Computed properties of Hf6SnBi2 (P-62c)

Hf6SnBi2 was derived from Zr6SnBi2 (P-62m) by replacing Zr by Hf, then rearranging the Sn and Bi atoms into a pattern of space group P-62c.

How was it computed?
Structure relaxed by r2SCAN in our DFT code. Also run on that structure: the hybrid HSE06 (our DFT code). Relaxed separately: PBEsol (our DFT code) and the machine-learned potential PET-MAD-S 1.6.

Computing times, on virtual CPUs of a shared AMD EPYC server
Method | k-points | One run
r2SCAN (our DFT code) | 5×5×4 | 3.1 min on 2 CPUs
r2SCAN (VASP) | 5×5×4 | not given
PBEsol (our DFT code) | 5×5×4 | 2.5 min on 1 CPU
rMS-RPBEl (VASP) | 5×5×4 | not given
r2SCAN+SOC (our DFT code) | 5×5×4 | 3.2 min on 8 CPUs
HSE06 (our DFT code) | 5×5×4 | 2.4 min on 16 CPUs
PET-MAD-S 1.6 | n/a | under 1 s on 1 CPU
One run is the wall time to compute the 18-atom cell from scratch, at fixed geometry with those k-points, plus any analysis of its bands, orbitals and charges, which differs between methods.

HSE06 tends to make a metal's bands too wide and its moments too large, so a GGA is often nearer to measurement. The density of states is a broadened average over interpolated bands, and can be 20% or more from the value at the Fermi level itself.

Where are the atoms?
data_Hf6SnBi2
_symmetry_space_group_name_H-M 'P-62c'
_symmetry_Int_Tables_number 190
_cell_length_a 7.705
_cell_length_b 7.705
_cell_length_c 7.978
_cell_angle_alpha 90
_cell_angle_beta 90
_cell_angle_gamma 120
loop_
_atom_site_label
_atom_site_fract_x
_atom_site_fract_y
_atom_site_fract_z
Hf1 0 0.4062 0
Hf2 0.2593 0.265 0.25
Bi1 0 0 0
Sn1 0.3333 0.6667 0.25
Bi2 0.6667 0.3333 0.25

What is known of its stability?
At 0 K, PBEsol finds no imaginary vibration at the zone centre. In r2SCAN another ordering, of space group P-62m, lies 35 meV/atom lower.

What does the calculation predict?
Formation energy (eV/atom): r2SCAN gives −0.167, PBEsol gives −0.173, PET-MAD-S 1.6 gives −0.185
Volume per atom (Å³): r2SCAN gives 22.79, PBEsol gives 22.28, PET-MAD-S 1.6 gives 22.76
Bulk modulus (GPa): PBEsol gives 119, PET-MAD-S 1.6 gives 114
Density of states within 0.4 eV of E_F (states/eV per atom): r2SCAN gives 0.58, HSE06 gives 0.42, PBEsol gives 0.69
Shear modulus (GPa): PBEsol gives 25, PET-MAD-S 1.6 gives 45
Debye temperature from elasticity (K): PBEsol gives 165, PET-MAD-S 1.6 gives 220

It has no band gap in r2SCAN, and the states at the Fermi level are mainly Hf d. It has none in HSE06 either.